Relaxed structures: HfO2

In HfO2, a fraction x of the Hf atoms was replaced by Sn. Every composition used one cell of 12 atoms with 4 of these sites, and the atoms and the lattice relaxed.

HfO2 (P42/nmc), relaxed in optB86b-vdW (VASP):
{"group": "P4_2/nmc", "origin": 2, "cell": {"a": 3.571, "c": 5.17}, "sites": [["Hf", "2a", 0.25, 0.75, 0.25], ["O", "4d", 0.25, 0.25, 0.4504]]}

HfO2 (P42/nmc), relaxed in LC-ωPBE (VASP):
{"group": "P4_2/nmc", "origin": 2, "cell": {"a": 3.55, "c": 5.124}, "sites": [["Hf", "2a", 0.25, 0.75, 0.25], ["O", "4d", 0.25, 0.25, 0.4527]]}

HfO2 (P42/nmc), relaxed in vdW-DF-cx (SIESTA):
{"group": "P4_2/nmc", "origin": 2, "cell": {"a": 3.576, "c": 5.171}, "sites": [["Hf", "2a", 0.25, 0.75, 0.25], ["O", "4d", 0.25, 0.25, 0.452]]}

Hf3SnO8 (I-42m), unstable to distortion according to a learned potential, relaxed in r2SCAN (our DFT code):
{"group": "I-42m", "cell": {"a": 5.066, "c": 10.489}, "sites": [["Hf", "2b", 0, 0, 0.5], ["Hf", "4d", 0, 0.5, 0.25], ["O", "8i", 0.2201, 0.2201, 0.344], ["O", "8i", 0.2372, 0.2372, 0.0961], ["Sn", "2a", 0, 0, 0]]}

Hf3SnO8 (I-42m), unstable to distortion according to a learned potential, relaxed in optB86b-vdW (VASP):
{"group": "I-42m", "cell": {"a": 5.066, "c": 10.448}, "sites": [["Hf", "2b", 0, 0, 0.5], ["Hf", "4d", 0, 0.5, 0.25], ["O", "8i", 0.2216, 0.2216, 0.3456], ["O", "8i", 0.2387, 0.2387, 0.0983], ["Sn", "2a", 0, 0, 0]]}

Hf3SnO8 (I-42m), unstable to distortion according to a learned potential, relaxed in BEEF-vdW (VASP):
{"group": "I-42m", "cell": {"a": 5.102, "c": 10.638}, "sites": [["Hf", "2b", 0, 0, 0.5], ["Hf", "4d", 0, 0.5, 0.25], ["O", "8i", 0.2211, 0.2211, 0.3416], ["O", "8i", 0.24, 0.24, 0.0944], ["Sn", "2a", 0, 0, 0]]}

Hf3SnO8 (I-42m), unstable to distortion according to a learned potential, relaxed in r2SCAN+rVV10 (our DFT code):
{"group": "I-42m", "cell": {"a": 5.055, "c": 10.441}, "sites": [["Hf", "2b", 0, 0, 0.5], ["Hf", "4d", 0, 0.5, 0.25], ["O", "8i", 0.2205, 0.2205, 0.345], ["O", "8i", 0.2371, 0.2371, 0.097], ["Sn", "2a", 0, 0, 0]]}

Hf3SnO8 (I-42m), unstable to distortion according to a learned potential, relaxed in HSE06 (VASP):
{"group": "I-42m", "cell": {"a": 5.042, "c": 10.416}, "sites": [["Hf", "2b", 0, 0, 0.5], ["Hf", "4d", 0, 0.5, 0.25], ["O", "8i", 0.2198, 0.2198, 0.3444], ["O", "8i", 0.2373, 0.2373, 0.0968], ["Sn", "2a", 0, 0, 0]]}

HfSnO4 (I41/a), unstable to distortion according to a learned potential, relaxed in r2SCAN (our DFT code):
{"group": "I4_1/a", "origin": 2, "cell": {"a": 5.071, "c": 10.563}, "sites": [["Hf", "4b", 0, 0.25, 0.625], ["O", "16f", 0.2071, 0.4799, 0.7832], ["Sn", "4a", 0, 0.25, 0.125]]}

HfSnO4 (I41/a), unstable to distortion according to a learned potential, relaxed in optB86b-vdW (VASP):
{"group": "I4_1/a", "origin": 2, "cell": {"a": 5.081, "c": 10.538}, "sites": [["Hf", "4b", 0, 0.25, 0.625], ["O", "16f", 0.2099, 0.4797, 0.7812], ["Sn", "4a", 0, 0.25, 0.125]]}

HfSnO4 (I41/a), unstable to distortion according to a learned potential, relaxed in BEEF-vdW (VASP):
{"group": "I4_1/a", "origin": 2, "cell": {"a": 5.121, "c": 10.714}, "sites": [["Hf", "4b", 0, 0.25, 0.625], ["O", "16f", 0.2088, 0.4773, 0.7845], ["Sn", "4a", 0, 0.25, 0.125]]}

HfSnO4 (I41/a), unstable to distortion according to a learned potential, relaxed in r2SCAN+rVV10 (our DFT code):
{"group": "I4_1/a", "origin": 2, "cell": {"a": 5.06, "c": 10.518}, "sites": [["Hf", "4b", 0, 0.25, 0.625], ["O", "16f", 0.2076, 0.4805, 0.7824], ["Sn", "4a", 0, 0.25, 0.125]]}

HfSnO4 (I41/a), unstable to distortion according to a learned potential, relaxed in HSE06 (VASP):
{"group": "I4_1/a", "origin": 2, "cell": {"a": 5.053, "c": 10.505}, "sites": [["Hf", "4b", 0, 0.25, 0.625], ["O", "16f", 0.2061, 0.4788, 0.7832], ["Sn", "4a", 0, 0.25, 0.125]]}

HfSnO4 (I41/a), unstable to distortion according to a learned potential, relaxed in LC-ωPBE (VASP):
{"group": "I4_1/a", "origin": 2, "cell": {"a": 5.035, "c": 10.458}, "sites": [["Hf", "4b", 0, 0.25, 0.625], ["O", "16f", 0.2031, 0.4791, 0.7833], ["Sn", "4a", 0, 0.25, 0.125]]}

HfSnO4 (I41/a), unstable to distortion according to a learned potential, relaxed in vdW-DF-cx (SIESTA):
{"group": "I4_1/a", "origin": 2, "cell": {"a": 5.104, "c": 10.56}, "sites": [["Hf", "4b", 0, 0.25, 0.625], ["O", "16f", 0.2109, 0.4782, 0.7798], ["Sn", "4a", 0, 0.25, 0.125]]}

HfSn3O8 (I-42m), unstable to distortion according to a learned potential, relaxed in optB86b-vdW (VASP):
{"group": "I-42m", "cell": {"a": 5.065, "c": 10.698}, "sites": [["Hf", "2b", 0, 0, 0.5], ["O", "8i", 0.2229, 0.2229, 0.6573], ["O", "8i", 0.2421, 0.2421, 0.9078], ["Sn", "2a", 0, 0, 0], ["Sn", "4d", 0, 0.5, 0.25]]}

HfSn3O8 (I-42m), unstable to distortion according to a learned potential, relaxed in BEEF-vdW (VASP):
{"group": "I-42m", "cell": {"a": 5.106, "c": 10.948}, "sites": [["Hf", "2b", 0, 0, 0.5], ["O", "8i", 0.2219, 0.2219, 0.6607], ["O", "8i", 0.2431, 0.2431, 0.9119], ["Sn", "2a", 0, 0, 0], ["Sn", "4d", 0, 0.5, 0.25]]}

HfSn3O8 (I-42m), unstable to distortion according to a learned potential, relaxed in r2SCAN+rVV10 (our DFT code):
{"group": "I-42m", "cell": {"a": 5.03, "c": 10.671}, "sites": [["Hf", "2b", 0, 0, 0.5], ["O", "8i", 0.2228, 0.2228, 0.6596], ["O", "8i", 0.2409, 0.2409, 0.9089], ["Sn", "2a", 0, 0, 0], ["Sn", "4d", 0, 0.5, 0.25]]}

HfSn3O8 (I-42m), unstable to distortion according to a learned potential, relaxed in HSE06 (VASP):
{"group": "I-42m", "cell": {"a": 5.025, "c": 10.716}, "sites": [["Hf", "2b", 0, 0, 0.5], ["O", "8i", 0.2219, 0.2219, 0.6609], ["O", "8i", 0.2414, 0.2414, 0.9106], ["Sn", "2a", 0, 0, 0], ["Sn", "4d", 0, 0.5, 0.25]]}

SnO2 (P42/nmc), relaxed in optB86b-vdW (VASP):
{"group": "P4_2/nmc", "origin": 2, "cell": {"a": 3.576, "c": 5.398}, "sites": [["O", "4d", 0.25, 0.25, 0.4348], ["Sn", "2a", 0.25, 0.75, 0.25]]}

SnO2 (P42/nmc), relaxed in r2SCAN+rVV10 (our DFT code):
{"group": "P4_2/nmc", "origin": 2, "cell": {"a": 3.543, "c": 5.39}, "sites": [["O", "4d", 0.25, 0.25, 0.4293], ["Sn", "2a", 0.25, 0.75, 0.25]]}

SnO2 (P42/nmc), relaxed in LC-ωPBE (VASP):
{"group": "P4_2/nmc", "origin": 2, "cell": {"a": 3.514, "c": 5.412}, "sites": [["O", "4d", 0.25, 0.25, 0.4236], ["Sn", "2a", 0.25, 0.75, 0.25]]}

SnO2 (P42/nmc), relaxed in vdW-DF-cx (SIESTA):
{"group": "P4_2/nmc", "origin": 2, "cell": {"a": 3.609, "c": 5.415}, "sites": [["O", "4d", 0.25, 0.25, 0.4401], ["Sn", "2a", 0.25, 0.75, 0.25]]}
